Crystal record: Sc3CoGa (P63/mmc)

This crystal was built from Sc3CoIn (P63/mmc) by replacing In by Ga.

How was it computed?
VASP relaxed the cell in r2SCAN, with PBE PAW potentials (Sc_sv, Co, Ga_d), a 450 eV cutoff, Gaussian smearing of 0.1 eV. A copy was also relaxed with PBEsol (VASP) and the machine-learned potential MACE-MPA-0.

Computing times, on virtual CPUs of a shared AMD EPYC server
Method | k-points | One run
r2SCAN (VASP) | 5×5×6 | 4.5 min on 2 CPUs
PBEsol (VASP) | 5×5×6 | 1.9 min on 1 CPU
mBEEF (VASP) | 5×5×6 | 5.9 min on 2 CPUs
MACE-MPA-0 | n/a | under 1 s on 1 CPU
One run is the wall time to compute the 10-atom cell from scratch, at fixed geometry with those k-points, plus any analysis of its bands, orbitals and charges, which differs between methods.

The properties listed below are for a state with no moment on Co. The density of states is a broadened average over interpolated bands, and can be 20% or more from the value at the Fermi level itself.

Where are the atoms?
The crystal is hexagonal (P63/mmc). Its primitive cell in POSCAR format:
Sc3CoGa
1.0
5.9429 0 -3.4311
-5.9429 0 -3.4311
0 4.8093 0
Sc Co Ga
6 2 2
Direct
0.8169 0.6338 0.75
0.1831 0.3662 0.25
0.1831 0.8169 0.25
0.8169 0.1831 0.75
0.3662 0.1831 0.75
0.6338 0.8169 0.25
0 0 0.5
0 0 0
0.3333 0.6667 0.75
0.6667 0.3333 0.25

What is known of its stability?
At 0 K, MACE-MPA-0 finds it unstable, with imaginary vibration at the zone centre (down to 83i cm⁻¹).

What does the calculation predict?
Property | Method and value
Formation energy (eV/atom) | r2SCAN gives −0.300, PBEsol gives −0.334, MACE-MPA-0 gives −0.325
Volume per atom (Å³) | r2SCAN gives 19.61, PBEsol gives 19.07, MACE-MPA-0 gives 19.54
Bulk modulus (GPa) | MACE-MPA-0 gives 74
Density of states at E_F (states/eV per atom) | r2SCAN gives 0.79, PBEsol gives 0.86

It has no band gap in r2SCAN, and the states at the Fermi level are mainly Sc d and Co d.